Relaxed structures: PdHgRh2O6

In PdHgRh2O6, one O atom in 18 (2-fold site) was replaced by N, P or As. All runs used one cell of 30 atoms, in which the atoms and the lattice relaxed.

PdHgRh2O6 (Cmmm), relaxed in r2SCAN:
{"group": "Cmmm", "cell": {"a": 7.164, "b": 10.509, "c": 3.061}, "sites": [["Hg", "2a", 0, 0, 0], ["O", "4j", 0, 0.1818, 0.5], ["O", "8p", 0.2036, 0.3705, 0], ["Pd", "2b", 0, 0.5, 0], ["Rh", "4f", 0.25, 0.25, 0.5]]}

PdHgRh2O6 (Cmmm), relaxed in PBEsol:
{"group": "Cmmm", "cell": {"a": 7.137, "b": 10.467, "c": 3.047}, "sites": [["Hg", "2a", 0, 0, 0], ["O", "4j", 0, 0.1821, 0.5], ["O", "8p", 0.2037, 0.3706, 0], ["Pd", "2b", 0, 0.5, 0], ["Rh", "4f", 0.25, 0.25, 0.5]]}

PdHgRh2O6 (Cmmm), relaxed in r2SCAN+D3(BJ):
{"group": "Cmmm", "cell": {"a": 7.152, "b": 10.485, "c": 3.048}, "sites": [["Hg", "2a", 0, 0, 0], ["O", "4j", 0, 0.1817, 0.5], ["O", "8p", 0.2038, 0.3708, 0], ["Pd", "2b", 0, 0.5, 0], ["Rh", "4f", 0.25, 0.25, 0.5]]}

PdHgRh2O6 (Cmmm), relaxed in HSE06:
{"group": "Cmmm", "cell": {"a": 7.089, "b": 10.451, "c": 3.063}, "sites": [["Hg", "2a", 0, 0, 0], ["O", "4j", 0, 0.1835, 0.5], ["O", "8p", 0.2054, 0.3707, 0], ["Pd", "2b", 0, 0.5, 0], ["Rh", "4f", 0.25, 0.25, 0.5]]}

N substituting for O (2-fold site) in PdHgRh2O6 (Cmmm), 1 in 18, relaxed in r2SCAN:
30
Lattice="3.5836 -5.2532 3.07 3.5836 5.2532 3.07 -7.1677 0 3.0706" pbc="T T T"
Rh 1.787 2.622 1.538
Pd -3.571 0.006 3.046
O 1.473 -3.91 3.073
O -2.101 -1.345 3.055
O 2.1 -1.345 3.085
Hg 0 -0.02 3.07
Pd 3.571 0.006 3.095
O -2.095 1.344 3.068
O 2.095 1.344 3.073
O 1.453 3.878 3.067
Hg 3.579 5.204 3.079
O 3.587 -3.369 4.563
N -3.584 -3.026 4.606
Rh -5.313 -2.638 4.604
Rh -1.855 -2.638 4.607
Rh 1.8 -2.637 4.607
O -0.024 -1.919 4.615
O -0.004 1.885 4.648
Rh -1.787 2.622 4.603
Rh 1.783 2.617 4.603
O -3.584 3.32 4.605
O 3.607 3.334 4.596
O -1.466 -3.902 6.141
O 2.13 -1.375 6.144
Hg 0.004 -0.05 6.131
Pd 3.583 -0.011 6.14
O 2.11 1.343 6.138
O -2.118 1.352 6.14
O -1.466 3.908 6.119
O -2.119 -1.345 6.162

N substituting for O (2-fold site) in PdHgRh2O6 (Cmmm), 1 in 18, relaxed in PBEsol:
30
Lattice="3.5713 -5.2277 3.0541 3.5713 5.2277 3.0541 -7.143 0 3.0546" pbc="T T T"
Rh 1.78 2.609 1.53
O -2.098 -1.343 3.042
Pd -3.56 0.002 3.034
O 1.446 3.862 3.05
O 1.461 -3.888 3.067
O 2.097 -1.343 3.067
Hg 0 -0.018 3.054
Pd 3.56 0.002 3.074
O -2.092 1.338 3.051
O 2.092 1.338 3.057
O 3.572 -3.343 4.551
N -3.572 -3.08 4.582
Rh -5.3 -2.628 4.58
Rh -1.843 -2.628 4.583
Rh 1.79 -2.618 4.585
O -0.013 -1.891 4.597
O -0.001 1.885 4.612
Rh -1.78 2.609 4.579
Rh 1.781 2.61 4.578
O -3.572 3.288 4.582
O 3.584 3.337 4.566
O -1.46 -3.888 6.118
O 2.125 -1.366 6.113
O -2.118 -1.345 6.128
Hg 0 -0.029 6.118
Pd 3.571 -0.008 6.108
O -2.112 1.34 6.099
O 2.11 1.34 6.096
O -1.454 3.883 6.089
Hg -3.572 5.199 6.099

N substituting for O (2-fold site) in PdHgRh2O6 (Cmmm), 1 in 18, relaxed in r2SCAN+D3(BJ):
30
Lattice="3.5776 -5.2396 3.0556 3.5776 5.2396 3.0556 -7.1557 0 3.0562" pbc="T T T"
Rh 1.784 2.615 1.53
O -2.096 -1.34 3.042
Pd -3.565 0.005 3.032
O 1.469 -3.902 3.059
O 2.096 -1.34 3.069
Hg 0 -0.019 3.056
Pd 3.565 0.005 3.079
O -2.091 1.337 3.053
O 2.091 1.337 3.058
O 1.451 3.871 3.052
Hg 3.574 5.195 3.06
O 3.58 -3.362 4.541
N -3.578 -3.031 4.584
Rh -5.305 -2.632 4.583
Rh -1.851 -2.632 4.585
Rh 1.795 -2.629 4.586
O -0.022 -1.91 4.595
O -0.003 1.878 4.626
Rh -1.784 2.615 4.581
Rh 1.782 2.611 4.582
O -3.578 3.313 4.584
O 3.6 3.33 4.573
O -1.463 -3.895 6.113
O 2.126 -1.368 6.115
O -2.115 -1.34 6.132
Hg 0.004 -0.045 6.107
Pd 3.577 -0.011 6.111
O -2.115 1.345 6.111
O 2.108 1.338 6.108
O -1.463 3.9 6.092

N substituting for O (2-fold site) in PdHgRh2O6 (Cmmm), 1 in 18, relaxed in HSE06:
30
Lattice="3.5536 -5.2173 3.0742 3.5536 5.2173 3.0742 -7.1074 0 3.0744" pbc="T T T"
Rh 1.774 2.6 1.544
Pd -3.543 0.011 3.046
O 1.478 -3.883 3.059
O -2.082 -1.338 3.064
O 2.082 -1.338 3.085
Hg 0 -0.024 3.074
Pd 3.543 0.011 3.103
O -2.075 1.337 3.068
O 2.075 1.337 3.08
O 1.446 3.85 3.074
Hg 3.536 5.131 3.12
O 3.564 -3.352 4.552
N -3.554 -2.916 4.611
Rh -5.262 -2.613 4.608
Rh -1.846 -2.613 4.615
Rh 1.795 -2.625 4.607
O -0.035 -1.925 4.619
Rh -1.774 2.6 4.605
Rh 1.758 2.593 4.616
O -3.554 3.317 4.611
O 3.588 3.292 4.604
O -0.011 1.865 4.671
O -1.462 -3.866 6.136
O 2.107 -1.367 6.149
Hg 0.017 -0.087 6.102
Pd 3.554 -0.013 6.148
O -1.461 3.882 6.128
O -2.093 -1.335 6.169
O 2.076 1.334 6.164
O -2.092 1.351 6.161

P substituting for O (2-fold site) in PdHgRh2O6 (Cmmm), 1 in 18, relaxed in r2SCAN:
30
Lattice="3.6839 -5.2258 3.091 3.6839 5.2258 3.091 -7.3601 0 3.082" pbc="T T T"
O 1.393 -3.8 3.141
O -2.198 -1.355 3.091
O 2.204 -1.355 3.085
Pd -3.66 0.002 3.103
Hg 0.003 0.033 3.088
O -2.16 1.351 3.088
O 2.165 1.351 3.088
O 1.426 3.846 3.077
Hg 3.661 5.098 3.159
O 3.701 -3.32 4.614
Rh -1.772 -2.597 4.629
Rh 1.891 -2.596 4.636
Rh -1.843 2.608 4.638
Rh 1.798 2.63 4.631
Rh 5.461 2.629 4.638
O -3.677 3.264 4.629
O 3.571 3.479 4.593
O 0.118 -1.747 4.674
O -0.012 1.906 4.653
Hg 0.028 -0.128 6.108
O -2.284 1.392 6.138
O 2.296 1.426 6.126
O -1.387 -3.834 6.211
O -2.203 -1.364 6.178
O 2.263 -1.38 6.19
Pd -3.695 0.002 6.155
Pd 3.687 0.014 6.179
O -1.468 3.862 6.171
Rh -1.828 -2.618 7.711
P 0.007 1.65 7.72

P substituting for O (2-fold site) in PdHgRh2O6 (Cmmm), 1 in 18, relaxed in PBEsol:
30
Lattice="3.6675 -5.2058 3.0742 3.6675 5.2058 3.0742 -7.3291 0 3.0676" pbc="T T T"
O 1.392 -3.788 3.12
O -2.184 -1.346 3.076
O 2.188 -1.346 3.068
Pd -3.646 0.002 3.087
Hg 0.002 0.035 3.072
O -2.149 1.345 3.071
O 2.152 1.345 3.073
O 1.423 3.834 3.061
Hg 3.645 5.08 3.146
O 3.684 -3.295 4.588
Rh -1.759 -2.585 4.605
Rh 1.883 -2.586 4.612
O -0.013 1.911 4.63
Rh -1.835 2.599 4.615
Rh 1.789 2.62 4.606
Rh 5.431 2.621 4.614
O -3.663 3.247 4.606
O 3.555 3.452 4.567
O 0.116 -1.753 4.652
O -2.193 -1.358 6.144
Hg 0.026 -0.126 6.072
Pd -3.679 0.002 6.125
Pd 3.669 0.015 6.146
O -2.268 1.382 6.111
O 2.279 1.418 6.098
O -1.465 3.848 6.142
O -1.39 -3.823 6.175
O 2.248 -1.372 6.157
Rh -1.823 -2.607 7.671
P 0.005 1.638 7.68

P substituting for O (2-fold site) in PdHgRh2O6 (Cmmm), 1 in 18, relaxed in r2SCAN+D3(BJ):
30
Lattice="3.6749 -5.2138 3.0773 3.6749 5.2138 3.0773 -7.342 0 3.0683" pbc="T T T"
O 1.393 -3.797 3.127
O -2.189 -1.348 3.077
O 2.194 -1.348 3.072
Pd -3.65 0.002 3.088
Hg 0.003 0.033 3.074
Pd 3.656 0.002 3.06
O -2.152 1.344 3.074
O 2.158 1.344 3.075
O 1.425 3.841 3.063
Hg 3.652 5.088 3.146
O 3.692 -3.314 4.592
Rh -1.766 -2.591 4.609
Rh 1.886 -2.591 4.616
O -0.012 1.9 4.634
Rh -1.838 2.603 4.618
Rh 1.794 2.623 4.61
Rh 5.447 2.623 4.617
O -3.668 3.26 4.608
O 3.563 3.468 4.573
O 0.117 -1.746 4.653
Hg 0.028 -0.126 6.08
O -2.277 1.385 6.111
O 2.288 1.417 6.099
O -1.467 3.858 6.143
O -1.385 -3.828 6.183
O -2.194 -1.355 6.151
O 2.255 -1.373 6.163
Pd 3.678 0.013 6.152
Rh -1.824 -2.611 7.677
P 0.006 1.65 7.686

P substituting for O (2-fold site) in PdHgRh2O6 (Cmmm), 1 in 18, relaxed in HSE06:
30
Lattice="3.6499 -5.1935 3.0797 3.6499 5.1935 3.0797 -7.2945 0 3.0734" pbc="T T T"
O 1.396 -3.789 3.125
O -2.175 -1.351 3.075
O 2.179 -1.351 3.081
Pd -3.621 0.004 3.092
Hg 0.002 0.02 3.078
Pd 3.625 0.004 3.063
O -2.129 1.34 3.082
O 2.133 1.34 3.073
O 1.405 3.815 3.061
Hg 3.624 5.066 3.123
O 3.671 -3.336 4.553
Rh -1.744 -2.575 4.617
Rh 1.884 -2.583 4.617
Rh -1.821 2.591 4.628
Rh 1.77 2.61 4.617
Rh 5.397 2.619 4.618
O -3.645 3.25 4.614
O 3.531 3.475 4.568
O 0.122 -1.719 4.667
O -0.018 1.858 4.681
Hg 0.029 -0.127 6.112
O -2.257 1.38 6.119
O 2.257 1.404 6.11
O -1.47 3.851 6.142
O -1.384 -3.814 6.189
O 2.249 -1.379 6.173
O -2.171 -1.343 6.166
Pd 3.652 0.013 6.157
Rh -1.82 -2.603 7.681
P 0.005 1.715 7.694

As substituting for O (2-fold site) in PdHgRh2O6 (Cmmm), 1 in 18, relaxed in r2SCAN:
30
Lattice="3.7119 -5.2508 3.0878 3.7119 5.2508 3.0878 -7.4137 0 3.0758" pbc="T T T"
O 1.399 -3.82 3.126
O -2.223 -1.363 3.088
O 2.23 -1.363 3.079
Pd -3.687 0.006 3.104
Hg 0.003 0.066 3.084
O -2.17 1.353 3.084
O 2.176 1.353 3.083
O 1.428 3.854 3.074
Hg 3.662 5.074 3.186
O 3.741 -3.334 4.586
Rh -1.708 -2.576 4.618
Rh 1.923 -2.619 4.624
O 0.157 -1.77 4.633
Rh -1.861 2.62 4.637
Rh 1.796 2.632 4.631
Rh 5.427 2.675 4.637
O -3.703 3.281 4.622
O 3.561 3.481 4.622
O -0.022 1.917 4.669
Hg 0.056 -0.177 6.07
Pd -3.72 0.006 6.14
O -2.335 1.425 6.144
O 2.32 1.431 6.129
O -1.36 -3.826 6.187
O -2.193 -1.352 6.167
O 2.291 -1.397 6.181
Pd 3.715 0.009 6.172
O -1.502 3.899 6.164
Rh -1.834 -2.631 7.694
As 0.009 1.649 7.709

As substituting for O (2-fold site) in PdHgRh2O6 (Cmmm), 1 in 18, relaxed in PBEsol:
30
Lattice="3.6952 -5.2336 3.0686 3.6952 5.2336 3.0686 -7.3839 0 3.061" pbc="T T T"
O 1.397 -3.81 3.103
O -2.208 -1.353 3.073
O 2.213 -1.353 3.06
Pd -3.674 0.006 3.088
Hg 0.002 0.068 3.066
O -2.159 1.349 3.067
O 2.163 1.349 3.066
O 1.425 3.845 3.057
Hg 3.646 5.058 3.174
O 3.725 -3.308 4.555
Rh -1.698 -2.566 4.591
Rh 1.914 -2.611 4.596
O 0.156 -1.781 4.607
O -0.025 1.926 4.646
Rh -1.854 2.613 4.612
Rh 1.785 2.623 4.604
Rh 5.397 2.667 4.61
O -3.69 3.266 4.597
O 3.543 3.452 4.593
Hg 0.053 -0.175 6.027
O -1.365 -3.819 6.147
O 2.275 -1.389 6.144
O -2.185 -1.347 6.129
Pd -3.706 0.006 6.106
Pd 3.697 0.01 6.135
O -2.319 1.414 6.114
O 2.302 1.423 6.098
O -1.499 3.886 6.132
Rh -1.83 -2.62 7.65
As 0.005 1.639 7.665

As substituting for O (2-fold site) in PdHgRh2O6 (Cmmm), 1 in 18, relaxed in r2SCAN+D3(BJ):
30
Lattice="3.7029 -5.239 3.0737 3.7029 5.239 3.0737 -7.3958 0 3.0621" pbc="T T T"
O 1.398 -3.817 3.111
O -2.215 -1.356 3.074
O 2.221 -1.356 3.066
Pd -3.678 0.005 3.089
Hg 0.003 0.066 3.07
O -2.162 1.346 3.07
O 2.169 1.346 3.069
O 1.427 3.849 3.06
Hg 3.653 5.065 3.172
O 3.732 -3.328 4.562
Rh -1.703 -2.57 4.598
Rh 1.918 -2.614 4.603
O 0.157 -1.768 4.61
Rh -1.856 2.615 4.616
Rh 1.792 2.624 4.611
Rh 5.412 2.669 4.616
O -3.695 3.278 4.601
O 3.553 3.471 4.603
O -0.023 1.911 4.651
Hg 0.056 -0.174 6.042
O -2.185 -1.343 6.14
Pd -3.711 0.005 6.112
Pd 3.706 0.008 6.144
O -2.328 1.418 6.117
O 2.311 1.422 6.102
O -1.501 3.896 6.135
O -1.358 -3.821 6.159
O 2.283 -1.39 6.153
Rh -1.83 -2.624 7.66
As 0.008 1.649 7.675

As substituting for O (2-fold site) in PdHgRh2O6 (Cmmm), 1 in 18, relaxed in HSE06:
30
Lattice="3.7151 -5.1836 3.1102 3.7151 5.1836 3.1102 -7.3686 0 3.0364" pbc="T T T"
O 1.437 -3.808 3.101
O -2.288 -1.421 3.113
O 2.329 -1.421 3.059
Pd -3.654 0.01 3.084
Hg 0.021 0.075 3.086
O -2.13 1.314 3.071
O 2.171 1.314 3.101
O 1.414 3.746 3.082
Hg 3.611 5.016 3.171
O 3.764 -3.401 4.533
Rh 1.951 -2.618 4.604
O 0.2 -1.685 4.607
Rh -5.495 2.586 4.582
Rh -1.833 2.586 4.626
Rh 5.395 2.66 4.628
O -3.664 3.339 4.604
Rh -1.639 -2.524 4.653
O -0.008 1.782 4.748
Rh 1.806 2.565 4.677
O 3.556 3.499 4.674
Hg 0.145 -0.167 6.11
Pd -3.674 0.01 6.124
O -2.413 1.509 6.141
O -1.508 3.901 6.135
O -1.199 -3.674 6.177
O 2.342 -1.437 6.199
O -2.104 -1.283 6.183
Pd 3.736 -0.022 6.196
O 2.319 1.375 6.181
As 0.051 1.723 7.714
